Relaxed structures: FeCo2Ni2

Films of FeCo2Ni2 with (110) faces were cut to different thicknesses. Each has the bulk's composition, and bare surfaces. The in-plane lattice was held at the bulk's, and all atoms relaxed.

The (110) surface of FeCo2Ni2 (I4mm), 3.5 Å film, spin-polarized, relaxed in PBEsol:
10
Lattice="8.8883 0 0 -0.6807 3.4112 0 0 0 14.7393" pbc="T T F"
Fe 8.538 1.704 6.426
Ni 1.656 0.33 6.574
Co 5.161 1.03 6.618
Ni 3.055 2.383 6.58
Co 6.554 3.081 6.574
Co 4.82 2.735 8.122
Ni 3.395 0.677 8.159
Co 6.894 1.376 8.165
Ni 1.315 2.036 8.165
Fe 8.198 3.409 8.314

The (110) surface of FeCo2Ni2 (I4mm), 3.5 Å film, spin-polarized, relaxed in r2SCAN:
10
Lattice="9.0332 0.0177 0 -0.685 3.4329 0 0 0 14.7393" pbc="T T F"
Fe -0.327 1.72 6.362
Co 5.222 1.042 6.543
Ni 1.678 0.335 6.598
Ni 3.128 2.409 6.578
Co 6.653 3.112 6.558
Ni 1.335 2.051 8.141
Ni 3.471 0.693 8.161
Co 6.996 1.396 8.181
Co 4.88 2.758 8.196
Fe 0.015 0.003 8.378

The (110) surface of FeCo2Ni2 (I4mm), 5.2 Å film, spin-polarized, relaxed in PBEsol:
15
Lattice="8.8883 0 0 -0.6807 3.4112 0 0 0 16.4785" pbc="T T F"
Fe 8.54 1.704 6.485
Co 6.463 3.063 6.53
Ni 1.715 0.342 6.567
Co 5.148 1.027 6.552
Ni 3.103 2.393 6.557
Ni 3.441 0.687 8.239
Co 6.8 1.357 8.239
Ni 1.371 2.047 8.239
Co 4.8 2.731 8.239
Fe 8.199 3.409 8.239
Ni 1.715 0.342 9.911
Co 5.148 1.027 9.927
Ni 3.103 2.393 9.921
Co 6.463 3.063 9.949
Fe 8.54 1.704 9.993

The (110) surface of FeCo2Ni2 (I4mm), 5.2 Å film, spin-polarized, relaxed in r2SCAN:
15
Lattice="9.0332 0.0177 0 -0.685 3.4329 0 0 0 16.4785" pbc="T T F"
Fe -0.302 1.724 6.446
Co 5.191 1.036 6.521
Co 6.595 3.101 6.539
Ni 1.762 0.352 6.551
Ni 3.135 2.41 6.554
Fe 0.02 0.004 8.239
Ni 3.475 0.693 8.239
Co 6.895 1.376 8.239
Ni 1.423 2.069 8.239
Co 4.829 2.748 8.239
Ni 1.762 0.352 9.928
Ni 3.135 2.41 9.924
Co 6.595 3.101 9.939
Co 5.191 1.036 9.957
Fe -0.302 1.724 10.032

The (110) surface of FeCo2Ni2 (I4mm), 7.0 Å film, spin-polarized, relaxed in PBEsol:
20
Lattice="8.8883 0 0 -0.6807 3.4112 0 0 0 18.2178" pbc="T T F"
Fe 8.53 1.702 6.475
Co 6.475 3.065 6.528
Ni 1.721 0.343 6.574
Co 5.153 1.028 6.584
Ni 3.092 2.39 6.573
Ni 3.437 0.686 8.239
Co 6.808 1.358 8.24
Ni 1.362 2.045 8.229
Co 4.809 2.733 8.207
Fe 8.199 3.41 8.229
Ni 1.702 0.34 9.989
Co 5.15 1.028 10.011
Fe 8.54 1.704 9.988
Ni 3.096 2.391 9.979
Co 6.468 3.064 9.978
Ni 3.432 0.685 11.645
Ni 1.381 2.049 11.644
Co 4.813 2.734 11.633
Co 6.815 1.36 11.69
Fe 8.19 3.408 11.743

The (110) surface of FeCo2Ni2 (I4mm), 7.0 Å film, spin-polarized, relaxed in r2SCAN:
20
Lattice="9.0332 0.0177 0 -0.685 3.4329 0 0 0 18.2178" pbc="T T F"
Fe -0.288 1.727 6.412
Co 5.195 1.037 6.499
Co 6.611 3.104 6.52
Ni 1.757 0.351 6.571
Ni 3.124 2.408 6.556
Fe 9.032 0.017 8.232
Ni 3.496 0.698 8.222
Co 6.882 1.373 8.211
Ni 1.413 2.067 8.219
Co 4.861 2.755 8.218
Ni 1.755 0.35 9.998
Co 5.204 1.038 10
Fe 8.69 1.734 9.985
Ni 3.154 2.414 9.996
Co 6.539 3.09 10.007
Ni 1.415 2.067 11.647
Ni 3.467 0.692 11.662
Co 6.954 1.387 11.698
Co 4.853 2.753 11.719
Fe 0.054 0.011 11.806
